Relaxed structures: NiPd

Films of NiPd with (10-10) faces were cut to different thicknesses. Each has the bulk's composition, and bare surfaces. Indices refer to the conventional cell of the ordered crystal (P-3m1). The in-plane lattice was held at the bulk's, and all atoms relaxed.

The (10-10) surface of NiPd (P-3m1), 4.7 Å film, spin-polarized, relaxed in PBE (VASP):
8
Lattice="2.6933 0 0 0 8.521 0 0 0 16.11" pbc="T T F"
Pd 1.347 7.408 6.445
Ni 0 0.991 6.968
Ni 1.347 2.978 7.157
Pd 0 5.151 7.234
Pd 0 7.631 8.876
Ni 1.347 1.283 8.953
Ni 0 3.269 9.142
Pd 1.347 5.373 9.665

The (10-10) surface of NiPd (P-3m1), 7.0 Å film, spin-polarized, relaxed in PBE (VASP):
12
Lattice="2.6933 0 0 0 8.521 0 0 0 18.4425" pbc="T T F"
Pd 1.347 7.687 6.472
Ni 1.347 3.142 6.971
Pd 0 5.318 7.106
Ni 0 1.178 7.383
Ni 0 3.106 8.949
Pd 0 7.554 8.886
Ni 1.347 1.154 9.493
Pd 1.347 5.228 9.557
Ni 1.347 3.082 11.06
Pd 1.347 7.464 11.337
Ni 0 1.119 11.472
Pd 0 5.095 11.971

The (10-10) surface of NiPd (P-3m1), 9.3 Å film, spin-polarized, relaxed in PBE (VASP):
16
Lattice="2.6933 0 0 0 8.521 0 0 0 20.775" pbc="T T F"
Pd 1.347 7.845 6.456
Pd 0 5.463 7.04
Ni 1.347 3.296 7.135
Ni 0 1.298 7.458
Pd 0 7.6 8.855
Ni 0 3.085 9.118
Pd 1.347 5.249 9.492
Ni 1.347 1.145 9.598
Ni 1.347 3.116 11.177
Pd 1.347 7.533 11.283
Ni 0 1.176 11.657
Pd 0 5.182 11.92
Ni 0 2.962 13.317
Ni 1.347 0.964 13.64
Pd 0 7.318 13.735
Pd 1.347 4.936 14.319
